Relaxed structures: MgTe

A uniaxial stress strained MgTe along [11-20]. Positive strain is tensile. The atoms and the rest of the lattice relaxed, so that the only stress is the imposed one.

MgTe (R-3m), relaxed in r2SCAN+D3(BJ) (VASP):
{"group": "R-3m", "cell": {"a": 4.617, "c": 21.316}, "sites": [["Mg", "6c", 0, 0, 0.1175], ["Te", "6c", 0, 0, 0.2527]]}

MgTe (R-3m), relaxed in r2SCAN+D4 (VASP):
{"group": "R-3m", "cell": {"a": 4.63, "c": 21.594}, "sites": [["Mg", "6c", 0, 0, 0.1178], ["Te", "6c", 0, 0, 0.2515]]}

MgTe (R-3m), -1% uniaxial strain along [11-20], relaxed in r2SCAN+D3(BJ) (VASP):
{"group": "C2/m", "cell": {"a": 8.043, "b": 4.571, "c": 7.625, "beta": 111.11}, "sites": [["Mg", "4i", 0.1156, 0, 0.353], ["Te", "4i", 0.2465, 0.5, 0.2417]]}

MgTe (R-3m), -1% uniaxial strain along [11-20], relaxed in rev-vdW-DF2 (VASP):
{"group": "C2/m", "cell": {"a": 8.087, "b": 4.596, "c": 7.599, "beta": 111.27}, "sites": [["Mg", "4i", 0.1156, 0, 0.3526], ["Te", "4i", 0.2451, 0.5, 0.2369]]}

MgTe (R-3m), -1% uniaxial strain along [11-20], relaxed in r2SCAN+D4 (VASP):
{"group": "C2/m", "cell": {"a": 8.064, "b": 4.584, "c": 7.713, "beta": 110.94}, "sites": [["Mg", "4i", 0.1159, 0, 0.354], ["Te", "4i", 0.2476, 0.5, 0.2451]]}

MgTe (R-3m), -2% uniaxial strain along [11-20], relaxed in r2SCAN+D3(BJ) (VASP):
{"group": "C2/m", "cell": {"a": 8.087, "b": 4.525, "c": 7.658, "beta": 111.61}, "sites": [["Mg", "4i", 0.1139, 0, 0.3535], ["Te", "4i", 0.2459, 0.5, 0.2415]]}

MgTe (R-3m), -2% uniaxial strain along [11-20], relaxed in rev-vdW-DF2 (VASP):
{"group": "C2/m", "cell": {"a": 8.13, "b": 4.55, "c": 7.634, "beta": 111.74}, "sites": [["Mg", "4i", 0.114, 0, 0.3533], ["Te", "4i", 0.2445, 0.5, 0.2367]]}

MgTe (R-3m), -2% uniaxial strain along [11-20], relaxed in r2SCAN+D4 (VASP):
{"group": "C2/m", "cell": {"a": 8.107, "b": 4.538, "c": 7.745, "beta": 111.41}, "sites": [["Mg", "4i", 0.1143, 0, 0.3546], ["Te", "4i", 0.2471, 0.5, 0.2448]]}

MgTe (R-3m), -3% uniaxial strain along [11-20], relaxed in r2SCAN+D3(BJ) (VASP):
{"group": "C2/m", "cell": {"a": 8.13, "b": 4.479, "c": 7.688, "beta": 112.08}, "sites": [["Mg", "4i", 0.1121, 0, 0.354], ["Te", "4i", 0.2453, 0.5, 0.2412]]}

MgTe (R-3m), -3% uniaxial strain along [11-20], relaxed in rev-vdW-DF2 (VASP):
{"group": "C2/m", "cell": {"a": 8.173, "b": 4.504, "c": 7.664, "beta": 112.2}, "sites": [["Mg", "4i", 0.1123, 0, 0.3538], ["Te", "4i", 0.2439, 0.5, 0.2364]]}

MgTe (R-3m), -3% uniaxial strain along [11-20], relaxed in r2SCAN+D4 (VASP):
{"group": "C2/m", "cell": {"a": 8.15, "b": 4.491, "c": 7.778, "beta": 111.93}, "sites": [["Mg", "4i", 0.1125, 0, 0.355], ["Te", "4i", 0.2462, 0.5, 0.2445]]}

MgTe (R-3m), -3% uniaxial strain along [11-20], other dimensions held, relaxed in r2SCAN+D3(BJ) (VASP):
{"group": "C2/m", "cell": {"a": 7.998, "b": 4.479, "c": 7.588, "beta": 110.57}, "sites": [["Mg", "4i", 0.1163, 0, 0.3551], ["Te", "4i", 0.2484, 0.5, 0.2386]]}

MgTe (R-3m), -3% uniaxial strain along [11-20], other dimensions held, relaxed in rev-vdW-DF2 (VASP):
{"group": "C2/m", "cell": {"a": 8.042, "b": 4.504, "c": 7.566, "beta": 110.75}, "sites": [["Mg", "4i", 0.1163, 0, 0.3551], ["Te", "4i", 0.2467, 0.5, 0.2337]]}

MgTe (R-3m), -3% uniaxial strain along [11-20], other dimensions held, relaxed in r2SCAN+D4 (VASP):
{"group": "C2/m", "cell": {"a": 8.02, "b": 4.491, "c": 7.677, "beta": 110.38}, "sites": [["Mg", "4i", 0.1169, 0, 0.3565], ["Te", "4i", 0.2496, 0.5, 0.242]]}
